Relaxed structures: InGaN2

In InGaN2, every Ga atom was replaced by B or Sc. Each began in the structure of InGaN2, and the atoms and the lattice relaxed within its symmetry.

InGaN2 (I-42d), relaxed in optB86b-vdW (VASP):
{"group": "I-42d", "cell": {"a": 4.792, "c": 9.413}, "sites": [["Ga", "4b", 0, 0, 0.5], ["In", "4a", 0, 0, 0], ["N", "8d", 0.2137, 0.75, 0.625]]}

InGaN2 (I-42d), relaxed in revTPSS (VASP):
{"group": "I-42d", "cell": {"a": 4.798, "c": 9.399}, "sites": [["Ga", "4b", 0, 0, 0.5], ["In", "4a", 0, 0, 0], ["N", "8d", 0.2121, 0.75, 0.625]]}

InGaN2 (I-42d), relaxed in MS1 (VASP):
{"group": "I-42d", "cell": {"a": 4.772, "c": 9.437}, "sites": [["Ga", "4b", 0, 0, 0.5], ["In", "4a", 0, 0, 0], ["N", "8d", 0.2121, 0.75, 0.625]]}

InBN2 (I-42d), relaxed in optB86b-vdW (VASP):
{"group": "I-42d", "cell": {"a": 4.521, "c": 7.592}, "sites": [["B", "4b", 0, 0, 0.5], ["In", "4a", 0, 0, 0], ["N", "8d", 0.1456, 0.75, 0.625]]}

InBN2 (I-42d), relaxed in revTPSS (VASP):
{"group": "I-42d", "cell": {"a": 4.553, "c": 7.456}, "sites": [["B", "4b", 0, 0, 0.5], ["In", "4a", 0, 0, 0], ["N", "8d", 0.1429, 0.75, 0.625]]}

InBN2 (I-42d), relaxed in MS1 (VASP):
{"group": "I-42d", "cell": {"a": 4.518, "c": 7.571}, "sites": [["B", "4b", 0, 0, 0.5], ["In", "4a", 0, 0, 0], ["N", "8d", 0.1456, 0.75, 0.625]]}

InScN2 (I-42d), relaxed in r2SCAN (VASP):
{"group": "I-42d", "cell": {"a": 4.928, "c": 9.934}, "sites": [["In", "4a", 0, 0, 0], ["N", "8d", 0.2376, 0.75, 0.625], ["Sc", "4b", 0, 0, 0.5]]}

InScN2 (I-42d), relaxed in PBEsol (Quantum ESPRESSO):
{"group": "I-42d", "cell": {"a": 4.891, "c": 9.872}, "sites": [["In", "4a", 0, 0, 0], ["N", "8d", 0.2367, 0.75, 0.625], ["Sc", "4b", 0, 0, 0.5]]}

InScN2 (I-42d), relaxed in optB86b-vdW (VASP):
{"group": "I-42d", "cell": {"a": 4.927, "c": 9.943}, "sites": [["In", "4a", 0, 0, 0], ["N", "8d", 0.2354, 0.75, 0.625], ["Sc", "4b", 0, 0, 0.5]]}

InScN2 (I-42d), relaxed in revTPSS (VASP):
{"group": "I-42d", "cell": {"a": 4.945, "c": 9.979}, "sites": [["In", "4a", 0, 0, 0], ["N", "8d", 0.2363, 0.75, 0.625], ["Sc", "4b", 0, 0, 0.5]]}

InScN2 (I-42d), relaxed in MS1 (VASP):
{"group": "I-42d", "cell": {"a": 4.943, "c": 10.013}, "sites": [["In", "4a", 0, 0, 0], ["N", "8d", 0.2379, 0.75, 0.625], ["Sc", "4b", 0, 0, 0.5]]}

InScN2 (I-42d), held on the lattice of InGaN2, relaxed in r2SCAN (VASP):
{"group": "I-42d", "cell": {"a": 4.777, "c": 9.38}, "sites": [["In", "4a", 0, 0, 0], ["N", "8d", 0.2384, 0.75, 0.625], ["Sc", "4b", 0, 0, 0.5]]}

InScN2 (I-42d), held on the lattice of InGaN2, relaxed in PBEsol (Quantum ESPRESSO):
{"group": "I-42d", "cell": {"a": 4.758, "c": 9.359}, "sites": [["In", "4a", 0, 0, 0], ["N", "8d", 0.2376, 0.75, 0.625], ["Sc", "4b", 0, 0, 0.5]]}

InScN2 (I-42d), held on the lattice of InGaN2, relaxed in optB86b-vdW (VASP):
{"group": "I-42d", "cell": {"a": 4.792, "c": 9.413}, "sites": [["In", "4a", 0, 0, 0], ["N", "8d", 0.2367, 0.75, 0.625], ["Sc", "4b", 0, 0, 0.5]]}

InScN2 (I-42d), held on the lattice of InGaN2, relaxed in revTPSS (VASP):
{"group": "I-42d", "cell": {"a": 4.798, "c": 9.4}, "sites": [["In", "4a", 0, 0, 0], ["N", "8d", 0.2374, 0.75, 0.625], ["Sc", "4b", 0, 0, 0.5]]}

InScN2 (I-42d), held on the lattice of InGaN2, relaxed in MS1 (VASP):
{"group": "I-42d", "cell": {"a": 4.772, "c": 9.437}, "sites": [["In", "4a", 0, 0, 0], ["N", "8d", 0.2389, 0.75, 0.625], ["Sc", "4b", 0, 0, 0.5]]}
